HfNb5WN7 (I4mm)

HfNb5WN7 was modelled from HfNb5CrN7 (I4mm; itself made from NbN by substitution) by replacing Cr by W.

r2SCAN: meta-GGA DFT (VASP), gave the structure
PBEsol: plane-wave DFT (VASP), relaxed for itself
MACE-MPA-0: machine-learned potential, relaxed for itself

Computing times, on virtual CPUs of a shared Intel Xeon server
Method | k-points | One run
r2SCAN (VASP) | 10×10×10 | 3 min on 16 CPUs
PBEsol (VASP) | 10×10×10 | 2.5 min on 12 CPUs
OFR2 (VASP) | 10×10×10 | 2.9 min on 8 CPUs
MACE-MPA-0 | n/a | under 1 s on 1 CPU
One run is the wall time to compute the 14-atom cell from scratch, at fixed geometry with those k-points, plus any analysis of its bands, orbitals and charges, which differs between methods.

The density of states is a broadened average over interpolated bands, and can be 20% or more from the value at the Fermi level itself.

data_HfNb5WN7
_symmetry_space_group_name_H-M 'I4mm'
_symmetry_Int_Tables_number 107
_cell_length_a 3.088
_cell_length_b 3.088
_cell_length_c 31.755
_cell_angle_alpha 90
_cell_angle_beta 90
_cell_angle_gamma 90
loop_
_atom_site_label
_atom_site_fract_x
_atom_site_fract_y
_atom_site_fract_z
N1 0 0 0.0009
N2 0 0 0.5677
N3 0 0 0.1487
N4 0 0 0.7075
N5 0 0 0.2907
N6 0 0 0.8525
N7 0 0 0.4319
W1 0 0 0.6379
Nb1 0 0 0.0787
Nb2 0 0 0.2195
Nb3 0 0 0.7806
Nb4 0 0 0.3614
Nb5 0 0 0.9226
Hf1 0 0 0.4993

Property | r2SCAN | PBEsol | MACE-MPA-0
Formation energy (eV/atom) | −1.147 | −1.182 | −0.973
Volume per atom (Å³) | 10.81 | 10.57 | 11.11
Bulk modulus (GPa) | n/a | n/a | 313
Density of states within 0.4 eV of E_F (states/eV per atom) | 0.36 | 0.39 | n/a

It has no band gap in r2SCAN.

At 0 K, MACE-MPA-0 finds it unstable, with imaginary vibration in a supercell of 56 atoms (down to 33i cm⁻¹).